Trigonal ZrNb2ReS8 from first principles

ZrNb2ReS8 was built from ZrNb2MoS8 (P3m1; itself made from MoS2 by substitution) by replacing Mo by Re.

How was it computed?
r2SCAN+D3(BJ): meta-GGA DFT (VASP), gave the structure
HSE06+D3(BJ): hybrid DFT (VASP), at the r2SCAN+D3(BJ) geometry
rev-vdW-DF2: plane-wave DFT (VASP), relaxed for itself

Computing times, on virtual CPUs of a shared Intel Xeon server
Method | k-points | One run
r2SCAN+D3(BJ) (VASP) | 11×11×1 | not given
r2SCAN+D3(BJ) (GPAW) | 11×11×1 | 3.6 min on 8 CPUs
rev-vdW-DF2 (VASP) | 11×11×1 | not given
HSE06+D3(BJ) (VASP) | 10×10×1 | not given
One run is the wall time to compute the 12-atom cell from scratch, at fixed geometry with those k-points, plus any analysis of its bands, orbitals and charges, which differs between methods. HSE06+D3(BJ) (VASP) takes its exact exchange from every second k-point along each axis.

The formation energy's elemental references include the S8 molecule. HSE06+D3(BJ) tends to make a metal's bands too wide and its moments too large, so a GGA is often nearer to measurement. The density of states is a broadened average over interpolated bands, and can be 20% or more from the value at the Fermi level itself.

Where are the atoms?
The crystal is trigonal, P3m1 (No. 156), with a = 3.365 Å, c = 24.132 Å. Its sites are S 1c (2/3, 1/3, 0.3107), 1b (1/3, 2/3, 0.1874), 1c (2/3, 1/3, 0.4446), 1b (1/3, 2/3, 0.0599), 1c (2/3, 1/3, 0.8081), 1b (1/3, 2/3, 0.6860), 1c (2/3, 1/3, 0.9356), 1b (1/3, 2/3, 0.5679); Zr 1b (1/3, 2/3, 0.3770); Nb 1c (2/3, 1/3, 0.1237), 1b (1/3, 2/3, 0.8723); Re 1c (2/3, 1/3, 0.6269).

What does the calculation predict?
Property | Method and value
Formation energy (eV/atom) | r2SCAN+D3(BJ) gives −1.127, rev-vdW-DF2 gives −1.068
Volume per atom (Å³) | r2SCAN+D3(BJ) gives 19.72, rev-vdW-DF2 gives 19.57
Density of states within 0.4 eV of E_F (states/eV per atom) | r2SCAN+D3(BJ) gives 0.56, HSE06+D3(BJ) gives 0.40, rev-vdW-DF2 gives 0.61

It has no band gap in r2SCAN+D3(BJ), and the states at the Fermi level are mainly Nb d and Re d. It has none in HSE06+D3(BJ) either. The tight-binding model GFN1-xTB disagrees on the density of states within 0.4 eV of E_F, giving 0.83 states/eV per atom. SCAN in the program VASP has no result, as it failed a test of convergence.